Relaxed structures: TiCoCu2

In TiCoCu2, every Cu atom was replaced by Al or Ge. Each began in the structure of TiCoCu2, and the atoms and the lattice relaxed within its symmetry.

TiCoAl2 (P4/mmm), relaxed in PBE (VASP):
{"group": "P4/mmm", "cell": {"a": 2.835, "c": 6.909}, "sites": [["Al", "2g", 0, 0, 0.2915], ["Co", "1d", 0.5, 0.5, 0.5], ["Ti", "1c", 0.5, 0.5, 0]]}

TiCoAl2 (Pmmm), held on the lattice of TiCoCu2, relaxed in PBE (VASP):
{"group": "Pmmm", "cell": {"a": 2.593, "b": 3.942, "c": 4.896}, "sites": [["Al", "2q", 0, 0, 0.2574], ["Co", "1h", 0.5, 0.5, 0.5], ["Ti", "1f", 0.5, 0.5, 0]]}
